Relaxed structures: In4Ga3AlAs8

One point defect at a time was put into In4Ga3AlAs8: Ga vacancy (site 1 of 3); Ga-on-As antisite (site 2 of 8); As vacancy (site 7 of 8). The perfect cell has 32 atoms. Its lattice was held, and the atoms relaxed.

In4Ga3AlAs8 (Pm), relaxed in r2SCAN:
{"group": "Pm", "cell": {"a": 5.897, "b": 4.156, "c": 16.643, "beta": 90.01}, "sites": [["Al", "1b", 0.252, 0.5, 0.5025], ["As", "1a", 0.0189, 0, 0.5082], ["As", "1a", 0.0194, 0, 0.2531], ["As", "1a", 0.9797, 0, 0.7469], ["As", "1a", 0.9815, 0, 0.992], ["As", "1b", 0.4789, 0.5, 0.3783], ["As", "1b", 0.4816, 0.5, 0.1328], ["As", "1b", 0.518, 0.5, 0.6168], ["As", "1b", 0.5191, 0.5, 0.8718], ["Ga", "1a", 0.7489, 0, 0.87], ["Ga", "1a", 0.7528, 0, 0.6228], ["Ga", "1b", 0.2495, 0.5, 0.2549], ["In", "1a", 0.7487, 0, 0.1272], ["In", "1a", 0.7512, 0, 0.38], ["In", "1b", 0.2485, 0.5, 0.9977], ["In", "1b", 0.2514, 0.5, 0.7449]]}

In4Ga3AlAs8 (Pm), relaxed in PBEsol:
{"group": "Pm", "cell": {"a": 5.882, "b": 4.147, "c": 16.612, "beta": 90.01}, "sites": [["Al", "1b", 0.2516, 0.5, 0.5024], ["As", "1a", 0.0183, 0, 0.5082], ["As", "1a", 0.0192, 0, 0.2532], ["As", "1a", 0.9802, 0, 0.7469], ["As", "1a", 0.9814, 0, 0.9921], ["As", "1b", 0.4796, 0.5, 0.3782], ["As", "1b", 0.4816, 0.5, 0.1327], ["As", "1b", 0.518, 0.5, 0.617], ["As", "1b", 0.5187, 0.5, 0.8718], ["Ga", "1a", 0.7488, 0, 0.8699], ["Ga", "1a", 0.7521, 0, 0.6229], ["Ga", "1b", 0.2493, 0.5, 0.2549], ["In", "1a", 0.7492, 0, 0.1272], ["In", "1a", 0.7515, 0, 0.3801], ["In", "1b", 0.249, 0.5, 0.9977], ["In", "1b", 0.2515, 0.5, 0.7448]]}

A neutral Ga vacancy (site 1 of 3) in In4Ga3AlAs8 (Pm), 32-atom cell, relaxed in r2SCAN:
31
Lattice="-5.8965 4.1561 0.0004 5.8965 4.1561 -0.0004 0.0011 4.1561 -16.6425" pbc="T T T"
In 4.427 8.312 -14.714
In -1.473 8.312 -14.554
As -3.087 6.244 -14.484
As 2.809 6.225 -14.484
As 0.074 4.156 -12.512
Ga -4.427 6.243 -12.424
Ga 1.47 6.225 -12.424
As 0.108 8.312 -12.424
In -1.461 4.156 -10.347
As -3.078 6.239 -10.345
As 2.819 6.229 -10.346
In -1.452 8.312 -10.28
As 0.114 4.156 -8.189
Al -4.392 6.237 -8.242
Al 1.504 6.231 -8.243
As 0.121 8.312 -8.127
As -2.821 6.236 -6.328
As 3.075 6.233 -6.328
Ga -1.43 4.156 -6.239
Ga -1.399 8.312 -6.134
As -0.059 4.156 -4.182
In -4.388 6.171 -4.16
In 1.509 6.298 -4.161
As -0.226 8.312 -3.948
Ga -1.481 4.156 -2.145
As 3.176 6.187 -2.091
As -2.721 6.281 -2.09
As 5.511 4.156 -0.508
In 1.415 1.959 -0.12
As -0.053 4.156 -0.136
In 1.415 6.353 -0.12

A neutral Ga vacancy (site 1 of 3) in In4Ga3AlAs8 (Pm), 32-atom cell, relaxed in PBEsol:
31
Lattice="-5.8819 4.1466 0.0005 5.8819 4.1466 -0.0005 0.0015 4.1466 -16.6119" pbc="T T T"
In 4.387 8.293 -14.787
As -3.106 6.24 -14.488
As 2.776 6.2 -14.489
In -1.476 8.293 -14.525
As 0.046 4.147 -12.55
Ga -4.426 6.235 -12.409
Ga 1.456 6.205 -12.41
As 0.1 8.293 -12.393
In -1.453 4.147 -10.356
As -3.07 6.229 -10.33
As 2.812 6.211 -10.331
In -1.436 8.293 -10.234
As 0.11 4.147 -8.184
Al -4.368 6.226 -8.211
Al 1.514 6.213 -8.212
As 0.13 8.293 -8.073
As -2.795 6.227 -6.286
As 3.087 6.213 -6.287
Ga -1.406 4.147 -6.211
Ga -1.364 8.293 -6.058
As -0.047 4.147 -4.147
In -4.337 6.177 -4.111
In 1.545 6.263 -4.111
As -0.175 8.293 -3.847
Ga -1.501 4.147 -2.117
As 3.226 6.114 -2.037
As -2.656 6.326 -2.037
As 5.328 4.147 -0.74
In 1.379 1.9 -0.152
In 1.379 6.393 -0.152
As -0.046 4.147 -0.132

A neutral Ga-on-As antisite (site 2 of 8) in In4Ga3AlAs8 (Pm), 32-atom cell, relaxed in r2SCAN:
32
Lattice="-5.8965 4.1561 0.0004 5.8965 4.1561 -0.0004 0.0011 4.1561 -16.6425" pbc="T T T"
In -1.483 8.319 -14.525
In 4.414 8.305 -14.525
As 2.825 6.234 -14.449
As -3.051 6.234 -14.348
As 0.111 4.152 -12.428
Ga 1.462 6.234 -12.418
As 0.111 8.316 -12.428
Ga -4.427 6.234 -12.341
As 2.822 6.234 -10.377
In -1.472 4.155 -10.319
As -3.072 6.234 -10.306
In -1.472 8.313 -10.319
Al -4.424 6.234 -8.259
Al 1.483 6.234 -8.318
As 0.11 4.162 -8.193
As 0.11 8.307 -8.193
As -2.858 6.234 -6.363
As 3.064 6.234 -6.446
Ga -1.464 4.162 -6.292
Ga -1.464 8.306 -6.292
In 1.435 2.078 -4.253
In 1.595 6.234 -4.253
As -0.13 4.193 -4.22
As -0.13 8.276 -4.22
Ga 4.426 4.094 -2.174
Ga -1.471 4.218 -2.173
As -2.888 6.234 -2.133
Ga 3.083 6.234 -2.117
As 5.781 4.115 -0.14
As -0.115 4.198 -0.14
In 1.413 2.078 -0.033
In 1.587 6.234 0.001

A neutral Ga-on-As antisite (site 2 of 8) in In4Ga3AlAs8 (Pm), 32-atom cell, relaxed in PBEsol:
32
Lattice="-5.8819 4.1466 0.0005 5.8819 4.1466 -0.0005 0.0015 4.1466 -16.6119" pbc="T T T"
In 1.584 10.367 -16.61
In -1.48 8.3 -14.501
In 4.402 8.287 -14.502
As 2.818 6.22 -14.428
As -3.046 6.22 -14.324
As 0.109 4.143 -12.407
Ga 1.458 6.22 -12.398
As 0.109 8.297 -12.407
Ga -4.417 6.22 -12.315
As 2.821 6.22 -10.363
In -1.465 4.145 -10.3
As -3.059 6.22 -10.286
In -1.465 8.295 -10.3
Al 1.48 6.22 -8.305
As 0.107 4.153 -8.177
Al -4.414 6.22 -8.241
As 0.107 8.287 -8.177
As 3.061 6.22 -6.432
Ga -1.461 4.154 -6.277
As -2.85 6.22 -6.344
Ga -1.461 8.286 -6.277
In 1.427 2.073 -4.245
As -0.122 4.19 -4.211
In 1.6 6.22 -4.246
As -0.122 8.25 -4.211
Ga 4.41 4.086 -2.173
Ga -1.472 4.207 -2.173
As -2.888 6.22 -2.128
Ga 3.08 6.22 -2.107
As 5.765 4.101 -0.14
As -0.117 4.193 -0.139
In 1.403 2.073 -0.032

A neutral As vacancy (site 7 of 8) in In4Ga3AlAs8 (Pm), 32-atom cell, relaxed in r2SCAN:
31
Lattice="-5.8965 4.1561 0.0004 5.8965 4.1561 -0.0004 0.0011 4.1561 -16.6425" pbc="T T T"
As 5.736 8.312 -16.504
In -1.539 8.312 -14.552
As -3.067 6.199 -14.387
As 2.829 6.269 -14.387
In 4.538 8.312 -13.995
Ga 1.462 6.318 -12.38
As 0.032 8.312 -12.426
Ga 1.462 10.307 -12.38
In -1.245 4.156 -10.853
As -3.036 6.167 -10.387
As 2.861 6.301 -10.388
In -1.526 8.312 -10.289
As 0.101 4.156 -8.431
Al -4.403 6.224 -8.326
Al 1.493 6.245 -8.326
As 0.1 8.312 -8.176
Ga -1.45 4.156 -6.428
As -2.85 6.237 -6.402
As 3.047 6.231 -6.402
Ga -1.455 8.312 -6.241
As -0.132 4.156 -4.302
In -4.415 6.234 -4.248
In 1.482 6.234 -4.249
As -0.131 8.312 -4.127
Ga -1.486 4.156 -2.209
As -2.847 6.234 -2.11
As 3.049 6.234 -2.111
Ga 4.423 4.156 -2.015
As -0.126 4.156 -0.153
In 1.446 2.07 -0.012
In 1.446 6.242 -0.012

A neutral As vacancy (site 7 of 8) in In4Ga3AlAs8 (Pm), 32-atom cell, relaxed in PBEsol:
31
Lattice="-5.8819 4.1466 0.0005 5.8819 4.1466 -0.0005 0.0015 4.1466 -16.6119" pbc="T T T"
As 5.723 8.293 -16.454
In -1.539 8.293 -14.527
As -3.058 6.18 -14.361
As 2.824 6.26 -14.361
In 4.532 8.293 -13.957
Ga 1.438 6.282 -12.358
As 0.026 8.293 -12.402
Ga 1.438 10.305 -12.358
In -1.227 4.147 -10.851
As -3.021 6.143 -10.374
As 2.861 6.297 -10.374
In -1.529 8.293 -10.268
As 0.097 4.147 -8.433
Al -4.392 6.208 -8.314
Al 1.49 6.232 -8.314
As 0.095 8.293 -8.159
Ga -1.445 4.147 -6.425
As -2.84 6.223 -6.387
As 3.041 6.217 -6.387
Ga -1.451 8.293 -6.221
As -0.128 4.147 -4.302
In -4.401 6.22 -4.24
In 1.48 6.22 -4.241
As -0.127 8.293 -4.11
Ga -1.48 4.147 -2.211
As -2.839 6.221 -2.106
As 3.043 6.219 -2.106
Ga 4.416 4.147 -1.998
As -0.125 4.147 -0.153
In 1.445 2.067 -0.011
In 1.445 6.226 -0.011
